Relaxed structures: HgBiO2

The crystal structure of HgBiO2 was changed from P63/mmc to C2/m, P21/m or R-3m. The composition was held, and the atoms and the lattice relaxed within each structure's symmetry.

HgBiO2 (P63/mmc), unstable to distortion according to a learned potential, relaxed in PBE+D3(BJ) (Quantum ESPRESSO):
{"group": "P6_3/mmc", "cell": {"a": 3.614, "c": 13.865}, "sites": [["Bi", "2a", 0, 0, 0], ["Hg", "2c", "1/3", "2/3", 0.25], ["O", "4f", "1/3", "2/3", 0.0874]]}
